Relaxed structures: RuSi

In RuSi, one Si atom in 16 was replaced by Li, Cl or Zn. All runs used one cell of 32 atoms, in which the atoms and the lattice relaxed.

Li substituting for Si in RuSi (P213), 1 in 16, relaxed in r2SCAN:
{"group": "R3", "cell": {"a": 13.258, "c": 8.167}, "sites": [["Li", "3a", 0, 0, 0.4022], ["Ru", "3a", 0, 0, 0.1059], ["Ru", "9b", 0.0025, 0.6286, 0.6252], ["Ru", "9b", 0.0063, 0.1291, 0.6326], ["Ru", "9b", 0.0412, 0.2121, 0.9614], ["Ru", "9b", 0.1659, 0.3337, 0.4548], ["Ru", "9b", 0.1703, 0.4588, 0.9588], ["Si", "9b", 0.0003, 0.5015, 0.4115], ["Si", "9b", 0.0517, 0.8611, 0.2016], ["Si", "9b", 0.0558, 0.3578, 0.1967], ["Si", "9b", 0.1361, 0.1121, 0.864], ["Si", "9b", 0.1481, 0.6956, 0.1907]]}

Li substituting for Si in RuSi (P213), 1 in 16, relaxed in PBEsol:
{"group": "R3", "cell": {"a": 13.216, "c": 8.139}, "sites": [["Li", "3a", 0, 0, 0.4019], ["Ru", "3a", 0, 0, 0.1055], ["Ru", "9b", 0.0034, 0.629, 0.626], ["Ru", "9b", 0.0075, 0.1295, 0.6328], ["Ru", "9b", 0.0407, 0.2125, 0.9616], ["Ru", "9b", 0.1663, 0.334, 0.4534], ["Ru", "9b", 0.171, 0.4592, 0.9592], ["Si", "9b", 0.0002, 0.5015, 0.4109], ["Si", "9b", 0.0517, 0.8606, 0.2015], ["Si", "9b", 0.0554, 0.3576, 0.1967], ["Si", "9b", 0.1359, 0.1124, 0.8641], ["Si", "9b", 0.1484, 0.6959, 0.1913]]}

Cl substituting for Si in RuSi (P213), 1 in 16, relaxed in r2SCAN:
{"group": "R3", "cell": {"a": 13.378, "c": 8.207}, "sites": [["Cl", "3a", 0, 0, 0.4435], ["Ru", "3a", 0, 0, 0.0959], ["Ru", "9b", 0.0031, 0.6224, 0.627], ["Ru", "9b", 0.0042, 0.5048, 0.1229], ["Ru", "9b", 0.038, 0.2117, 0.9548], ["Ru", "9b", 0.1257, 0.0024, 0.6312], ["Ru", "9b", 0.1659, 0.4577, 0.9531], ["Si", "9b", 0.0006, 0.4982, 0.4108], ["Si", "9b", 0.0518, 0.8598, 0.1905], ["Si", "9b", 0.055, 0.3591, 0.1911], ["Si", "9b", 0.1363, 0.7014, 0.2021], ["Si", "9b", 0.1401, 0.1151, 0.8702]]}

Cl substituting for Si in RuSi (P213), 1 in 16, relaxed in PBEsol:
{"group": "R3", "cell": {"a": 13.325, "c": 8.162}, "sites": [["Cl", "3a", 0, 0, 0.4399], ["Ru", "3a", 0, 0, 0.0976], ["Ru", "9b", 0.0036, 0.5038, 0.1205], ["Ru", "9b", 0.004, 0.6237, 0.6268], ["Ru", "9b", 0.0379, 0.212, 0.9559], ["Ru", "9b", 0.124, 0.0003, 0.6306], ["Ru", "9b", 0.1679, 0.4582, 0.955], ["Si", "9b", 0.0005, 0.4986, 0.4101], ["Si", "9b", 0.0519, 0.8596, 0.1926], ["Si", "9b", 0.0547, 0.3583, 0.1924], ["Si", "9b", 0.1376, 0.7009, 0.2008], ["Si", "9b", 0.1392, 0.1147, 0.8695]]}

Zn substituting for Si in RuSi (P213), 1 in 16, relaxed in r2SCAN:
{"group": "R3", "cell": {"a": 13.282, "c": 8.202}, "sites": [["Ru", "3a", 0, 0, 0.1037], ["Ru", "9b", 0.0016, 0.6271, 0.6261], ["Ru", "9b", 0.005, 0.1295, 0.6335], ["Ru", "9b", 0.0414, 0.2123, 0.9606], ["Ru", "9b", 0.1667, 0.3337, 0.4563], ["Ru", "9b", 0.169, 0.4588, 0.9578], ["Si", "9b", 0.0002, 0.5011, 0.4119], ["Si", "9b", 0.053, 0.8599, 0.1976], ["Si", "9b", 0.0554, 0.3586, 0.1965], ["Si", "9b", 0.1362, 0.1121, 0.8636], ["Si", "9b", 0.1459, 0.696, 0.1937], ["Zn", "3a", 0, 0, 0.404]]}

Zn substituting for Si in RuSi (P213), 1 in 16, relaxed in PBEsol:
{"group": "R3", "cell": {"a": 13.239, "c": 8.174}, "sites": [["Ru", "3a", 0, 0, 0.1031], ["Ru", "9b", 0.0024, 0.6274, 0.6267], ["Ru", "9b", 0.006, 0.1298, 0.6338], ["Ru", "9b", 0.0409, 0.2128, 0.9608], ["Ru", "9b", 0.1669, 0.8331, 0.4548], ["Ru", "9b", 0.1697, 0.4592, 0.9582], ["Si", "9b", 0.0529, 0.8595, 0.1975], ["Si", "9b", 0.055, 0.3583, 0.1966], ["Si", "9b", 0.1362, 0.1125, 0.8638], ["Si", "9b", 0.1462, 0.6963, 0.1942], ["Si", "9b", 0.1655, 0.8322, 0.7446], ["Zn", "3a", 0, 0, 0.4039]]}
